Relaxed structures: TaSbO5

One point defect at a time was put into TaSbO5: O vacancy (next to 2 Sb); Ta vacancy; Li interstitial. The perfect cell has 28 atoms. Its lattice was held, and the atoms relaxed.

A neutral O vacancy (next to 2 Sb) in TaSbO5 (Amm2), 28-atom cell, relaxed in PBEsol (VASP):
27
Lattice="7.7251 0 0 1.9313 6.5146 -3.8413 -1.9313 6.5146 3.8413" pbc="T T T"
O 2.515 6.676 -3.743
O 5.642 4.938 -2.095
O 1.878 4.633 -1.999
O 5.711 8.197 -1.875
O 1.727 8.511 -1.899
Sb 5.786 4.56 -0.282
Sb 1.975 4.622 -0.095
Sb 3.865 11.016 -0.149
Sb 7.776 11.257 -0.117
O 1.972 2.54 -0.016
O 7.698 4.149 -0.046
O 2.064 6.54 0.019
O 3.801 8.888 -0.049
O 5.705 10.425 -0.012
O 1.954 10.538 -0.029
Ta 3.904 1.811 0.054
Ta 0.099 1.935 0.075
O 5.773 2.539 0.067
Ta 5.771 8.328 0.097
Ta 1.87 8.397 0.057
O 7.647 8.729 0.093
O 3.912 4.102 0.158
O 5.77 6.369 0.357
O 1.74 4.543 1.803
O 5.549 8.432 2.004
O 1.904 8.568 1.973
O 2.146 6.49 3.636

A neutral Ta vacancy in TaSbO5 (Amm2), 28-atom cell, spin-polarized, relaxed in PBEsol (VASP):
27
Lattice="7.7251 0 0 1.9313 6.5146 -3.8413 -1.9313 6.5146 3.8413" pbc="T T T"
O 1.882 8.379 -2.129
O 2.158 4.594 -1.934
O 5.586 4.62 -1.938
O 5.805 8.406 -1.883
O 1.936 10.496 -0.197
O 2.09 6.499 -0.096
O 0 0.029 0
O 3.863 0.009 0
Ta 3.863 1.91 0
O 1.998 2.509 -0.003
O 5.727 2.509 0.003
O 3.863 4.088 0
Sb 1.894 4.498 0.01
Sb 5.831 4.498 -0.01
O 0 4.78 0
Ta 1.944 8.329 0.037
Ta 5.781 8.329 -0.037
O 0 8.883 0
O 3.863 8.926 0
Sb 0 11.121 0
Sb 3.863 11.106 0
O 5.635 6.499 0.096
O 5.789 10.496 0.197
O 2.139 4.62 1.938
O 5.567 4.594 1.934
O 1.92 8.406 1.883
O 5.843 8.379 2.129

A neutral Li interstitial in TaSbO5 (Amm2), 28-atom cell, relaxed in PBEsol (VASP):
29
Lattice="7.7251 0 0 1.9313 6.5146 -3.8413 -1.9313 6.5146 3.8413" pbc="T T T"
O 5.744 4.722 -1.954
O 1.882 4.817 -1.954
O 1.882 8.405 -1.954
O 5.744 8.564 -1.954
Ta 3.808 1.867 -0.071
O 1.881 2.432 -0.063
Sb 1.852 4.599 -0.056
Sb 5.773 4.579 -0.055
O 1.881 10.594 -0.115
Ta 7.685 1.872 -0.031
O 5.748 2.394 -0.04
O 3.812 4.115 -0.025
O 7.676 4.079 0.049
O 5.819 6.542 0.025
Ta 1.872 8.387 -0.035
Ta 5.749 8.381 0.005
O 3.809 8.909 -0.026
O 7.676 8.946 -0.003
O 5.745 10.63 -0.041
Sb 3.784 11.093 -0.011
Sb 7.705 11.113 -0.01
O 1.785 6.548 0.102
Li 3.813 3.966 1.888
O 2.046 4.529 1.89
O 5.58 4.529 1.885
O 1.901 8.599 1.889
O 5.725 8.599 1.886
O 5.841 6.548 3.673
O 1.807 6.542 3.751
